Relaxed structures: Pd2Sn

In Pd2Sn, one Sn atom in 8 was replaced by Co, Ni or Mo. All runs used one cell of 24 atoms, in which the atoms and the lattice relaxed.

Pd2Sn (Pnma), relaxed in PBEsol:
{"group": "Pnma", "cell": {"a": 5.637, "b": 4.315, "c": 8.108}, "sites": [["Pd", "4c", 0.0481, 0.25, 0.2117], ["Pd", "4c", 0.1734, 0.25, 0.5613], ["Sn", "4c", 0.2022, 0.25, 0.8897]]}

Co substituting for Sn in Pd2Sn (Pnma), 1 in 8, spin-polarized, relaxed in PBEsol:
24
Lattice="-5.6031 4.2257 0.0025 5.6031 4.2257 -0.0025 0.0036 -4.2257 -8.1375" pbc="T T T"
Pd 3.74 1.056 -7.614
Pd -1.802 1.056 -7.541
Sn -4.44 1.056 -7.225
Sn 1.099 1.056 -7.217
Pd -0.328 -1.06 -6.367
Pd -0.328 3.173 -6.367
Pd 2.507 -1.042 -5.824
Pd 2.507 3.154 -5.824
Co -1.864 1.056 -4.941
Sn 3.919 1.056 -4.934
Pd 0.714 1.056 -4.603
Pd 0.959 5.282 -4.587
Pd -0.959 -0.997 -3.584
Pd -0.959 3.11 -3.584
Sn 1.725 3.15 -3.23
Sn -3.879 3.189 -3.227
Pd -2.459 1.056 -2.344
Pd -2.444 5.282 -2.295
Pd 0.349 5.282 -1.75
Pd 0.359 1.056 -1.735
Sn -1.076 3.167 -0.899
Sn 4.527 3.171 -0.902
Pd -3.712 3.163 -0.527
Pd 1.891 3.175 -0.529

Co substituting for Sn in Pd2Sn (Pnma), 1 in 8, spin-polarized, relaxed in r2SCAN:
24
Lattice="-5.6808 4.254 0.0004 5.6808 4.254 -0.0004 0.0006 -4.254 -8.1705" pbc="T T T"
Pd -1.783 1.063 -7.575
Pd 3.751 1.063 -7.648
Sn -4.425 1.063 -7.25
Sn 1.108 1.063 -7.234
Pd -0.305 -1.113 -6.439
Pd -0.305 3.24 -6.439
Pd 2.555 -1.029 -5.827
Pd 2.555 3.156 -5.827
Sn 4.018 1.063 -4.965
Co -1.912 1.063 -4.931
Pd 0.705 1.063 -4.624
Pd 0.987 5.317 -4.598
Pd -0.973 -1.014 -3.598
Pd -0.973 3.141 -3.598
Sn -3.961 3.222 -3.239
Sn 1.72 3.159 -3.24
Pd -2.527 1.063 -2.362
Pd -2.495 5.317 -2.332
Pd 0.346 1.063 -1.713
Pd 0.326 5.317 -1.722
Sn -1.12 3.177 -0.91
Sn 4.561 3.204 -0.911
Pd -3.764 3.182 -0.533
Pd 1.917 3.199 -0.533

Ni substituting for Sn in Pd2Sn (Pnma), 1 in 8, relaxed in PBEsol:
24
Lattice="-5.6013 4.2173 0.0113 5.6013 4.2173 -0.0113 0.0163 -4.2173 -8.1287" pbc="T T T"
Pd 3.738 1.054 -7.608
Pd -1.772 1.054 -7.497
Sn -4.409 1.054 -7.212
Sn 1.104 1.054 -7.213
Pd -0.312 -1.077 -6.357
Pd -0.312 3.186 -6.357
Pd 2.52 -1.033 -5.835
Pd 2.52 3.141 -5.835
Ni -1.895 1.054 -4.894
Sn 3.929 1.054 -4.926
Pd 0.691 1.054 -4.613
Pd 0.972 5.272 -4.591
Pd -0.958 -0.986 -3.575
Pd -0.958 3.095 -3.575
Sn 1.737 3.141 -3.249
Sn -3.864 3.185 -3.238
Pd -2.455 1.054 -2.319
Pd -2.438 5.272 -2.272
Pd 0.35 5.272 -1.763
Pd 0.364 1.054 -1.747
Sn -1.072 3.161 -0.891
Sn 4.53 3.164 -0.902
Pd -3.709 3.157 -0.532
Pd 1.893 3.169 -0.543

Ni substituting for Sn in Pd2Sn (Pnma), 1 in 8, relaxed in r2SCAN:
24
Lattice="-5.6694 4.2487 0.0152 5.6694 4.2487 -0.0152 0.0222 -4.2487 -8.1547" pbc="T T T"
Pd 3.77 1.062 -7.642
Pd -1.746 1.062 -7.526
Sn -4.386 1.062 -7.217
Sn 1.135 1.062 -7.224
Pd -0.283 -1.114 -6.413
Pd -0.283 3.238 -6.413
Pd 2.576 -1.024 -5.828
Pd 2.576 3.149 -5.828
Sn 4.031 1.062 -4.957
Ni -1.929 1.062 -4.908
Pd 0.662 1.062 -4.629
Pd 1.01 5.311 -4.593
Pd -0.98 -0.991 -3.593
Pd -0.98 3.115 -3.593
Sn 1.727 3.15 -3.254
Sn -3.942 3.223 -3.239
Pd -2.514 1.062 -2.345
Pd -2.481 5.311 -2.31
Pd 0.354 1.062 -1.719
Pd 0.333 5.311 -1.737
Sn -1.108 3.177 -0.903
Sn 4.561 3.196 -0.918
Pd -3.753 3.179 -0.527
Pd 1.917 3.194 -0.542

Mo substituting for Sn in Pd2Sn (Pnma), 1 in 8, relaxed in PBEsol:
24
Lattice="-5.6133 4.175 -0.0788 5.6133 4.175 0.0788 -0.1151 -4.175 -8.296" pbc="T T T"
Pd -2.034 1.044 -7.73
Pd 3.682 1.044 -7.663
Sn -4.695 1.044 -7.448
Sn 0.983 1.044 -7.407
Pd -0.552 -0.925 -6.409
Pd -0.552 3.013 -6.409
Pd 2.31 -1.026 -5.977
Pd 2.31 3.113 -5.977
Mo -1.944 1.044 -5.057
Sn 3.775 1.044 -4.964
Pd 0.701 1.044 -4.67
Pd 0.84 5.219 -4.696
Pd -0.921 -1.004 -3.626
Pd -0.921 3.092 -3.626
Sn -3.834 3.109 -3.358
Sn 1.78 3.154 -3.28
Pd -2.386 1.044 -2.352
Pd -2.421 5.219 -2.368
Pd 0.398 1.044 -1.792
Pd 0.39 5.219 -1.821
Sn -1.049 3.142 -0.913
Sn 4.565 3.121 -0.835
Pd -3.71 3.141 -0.626
Pd 1.903 3.122 -0.547

Mo substituting for Sn in Pd2Sn (Pnma), 1 in 8, relaxed in r2SCAN:
24
Lattice="-5.6165 4.3202 0.002 5.6165 4.3202 -0.002 0.0031 -4.3202 -8.2119" pbc="T T T"
Pd -1.824 1.08 -7.738
Pd 3.827 1.08 -7.695
Sn 1.134 1.08 -7.288
Sn -4.466 1.08 -7.245
Pd -0.369 -0.987 -6.428
Pd -0.369 3.147 -6.428
Pd 2.488 -1.028 -5.834
Pd 2.488 3.188 -5.834
Mo -1.827 1.08 -5.103
Sn 3.966 1.08 -5.01
Pd 0.737 1.08 -4.571
Pd 1.022 5.4 -4.583
Pd -0.969 -1.025 -3.657
Pd -0.969 3.185 -3.657
Sn -3.9 3.247 -3.195
Sn 1.717 3.234 -3.197
Pd -2.449 1.08 -2.405
Pd -2.477 5.4 -2.396
Pd 0.348 1.08 -1.683
Pd 0.337 5.4 -1.74
Sn -1.084 3.232 -0.942
Sn 4.533 3.249 -0.944
Pd -3.735 3.241 -0.483
Pd 1.881 3.239 -0.486
